Computed properties of Ta2VC3 (C2/m)

Ta2VC3 was built from Ta2VC3 (Immm; itself made from TaC by substitution) by rearranging the V and Ta atoms into a pattern of space group C2/m.

r2SCAN: meta-GGA DFT (VASP), gave the structure
PBEsol: plane-wave DFT (VASP), relaxed for itself
PET-OMat-S: machine-learned potential, relaxed for itself

Computing times, on virtual CPUs of a shared server
Method | k-points | One run
r2SCAN (VASP) | 7×7×6 | not given
r2SCAN (GPAW) | 7×7×6 | 5.3 min on 8 CPUs
PBEsol (VASP) | 7×7×6 | not given
SCAN (VASP) | 7×7×6 | not given
PET-OMat-S | n/a | under 1 s on 1 CPU
One run is the wall time to compute the 12-atom cell from scratch, at fixed geometry with those k-points, plus any analysis of its bands, orbitals and charges, which differs between methods.

The density of states is a broadened average over interpolated bands, and can be 20% or more from the value at the Fermi level itself. The formation energy's elemental references include diamond-cubic C.

{"space_group": "C2/m (No. 12)", "abc_angstrom": [5.374, 9.315, 5.346], "angles": [90, 109.55, 90], "sites": [["C", "8j", 0.2504, 0.3312, 0.2443], ["C", "4i", 0.2427, 0, 0.2425], ["V", "4g", 0, 0.1674, 0], ["Ta", "4h", 0, 0.3316, 0.5], ["Ta", "2c", 0, 0, 0.5], ["Ta", "2b", 0, 0.5, 0]]}

At 0 K, PET-OMat-S finds a vibration that is very soft or unstable.

Property | r2SCAN | PBEsol | PET-OMat-S
Formation energy (eV/atom) | −0.652 | −0.590 | −0.554
Volume per atom (Å³) | 10.51 | 10.31 | 10.59
Density of states within 0.4 eV of E_F (states/eV per atom) | 0.41 | 0.41 | n/a

It has no band gap in r2SCAN, and the states at the Fermi level are mainly V d and Ta d.